Orthorhombic InAl5NAs5 from first principles

InAl5NAs5 was built from InAl5PAs5 (Pmm2; itself made from AlAs by substitution) by replacing P by N.

How was it computed?
We optimised the atoms and lattice with plane-wave r2SCAN in VASP, keeping the symmetry. For comparison we relaxed it with the hybrid HSE06 (VASP) and PBEsol (VASP).

Computing times, on virtual CPUs of a shared AMD EPYC server
Method | k-points | One run
r2SCAN (VASP) | 6×6×2 | 6.5 min on 2 CPUs
PBEsol (VASP) | 6×6×2 | 4 min on 1 CPU
r2SCAN+rVV10 (VASP) | 6×6×2 | 9.2 min on 2 CPUs
mTASK (VASP) | 6×6×2 | 33 min on 1 CPU
Hartree-Fock (VASP) | 4×4×1 | 4.8 min on 8 CPUs
HSE06 (VASP) | 4×4×1 | 4.2 min on 16 CPUs
One run is the wall time to compute the 12-atom cell from scratch, at fixed geometry with those k-points, plus any analysis of its bands, orbitals and charges, which differs between methods. Semilocal runs correct the energies, forces and stresses of HSE06 (VASP) for a coarse k-mesh, and a single run's time leaves them out.

The HSE06 k-mesh is coarse, which can put its gap about 0.05 eV off.

What does the calculation predict?
Property | Method and value
Band gap (eV) | r2SCAN gives 1.05, HSE06 gives 1.36, PBEsol gives 0.66
Formation energy (eV/atom) | r2SCAN gives −0.525, HSE06 gives −0.503, PBEsol gives −0.351
Volume per atom (Å³) | r2SCAN gives 21.19, HSE06 gives 21.15, PBEsol gives 21.18
Bulk modulus (GPa) | r2SCAN gives 84, PBEsol gives 80

In r2SCAN the gap is direct; the valence edge is mainly As p. Hartree-Fock typically makes a semiconductor's gap 5.9 eV too wide. Hartree-Fock in the program VASP disagrees on the band gap, giving 6.91 eV. mTASK in the program VASP disagrees on the band gap, giving 1.75 eV.

What is known of its stability?
At 0 K, PBEsol finds no imaginary vibration at the zone centre.

Where are the atoms?
data_InAl5NAs5
_symmetry_space_group_name_H-M 'Pmm2'
_symmetry_Int_Tables_number 25
_cell_length_a 3.887
_cell_length_b 3.976
_cell_length_c 16.459
_cell_angle_alpha 90
_cell_angle_beta 90
_cell_angle_gamma 90
loop_
_atom_site_label
_atom_site_fract_x
_atom_site_fract_y
_atom_site_fract_z
Al1 0.5 0.5 0.1555
Al2 0 0 0.3314
Al3 0.5 0.5 0.507
Al4 0 0 0.6827
Al5 0.5 0.5 0.8551
N1 0 0.5 0.8994
As1 0.5 0 0.0707
As2 0 0.5 0.2446
As3 0.5 0 0.4203
As4 0 0.5 0.5959
As5 0.5 0 0.7705
In1 0 0 0.967